Relaxed structures: BaSrZrRuO6

In BaSrZrRuO6, every Ba atom was replaced by Ca or Pb. Each began in the structure of BaSrZrRuO6, and the atoms and the lattice relaxed within its symmetry.

SrPbZrRuO6 (Pmmm), held on the lattice of BaSrZrRuO6, spin-polarized, relaxed in PBEsol (VASP):
{"group": "Pmmm", "cell": {"a": 4.036, "b": 5.714, "c": 5.754}, "sites": [["O", "1b", 0.5, 0, 0], ["O", "1h", 0.5, 0.5, 0.5], ["O", "4u", 0, 0.2415, 0.246], ["Pb", "1f", 0.5, 0.5, 0], ["Ru", "1a", 0, 0, 0], ["Sr", "1d", 0.5, 0, 0.5], ["Zr", "1g", 0, 0.5, 0.5]]}
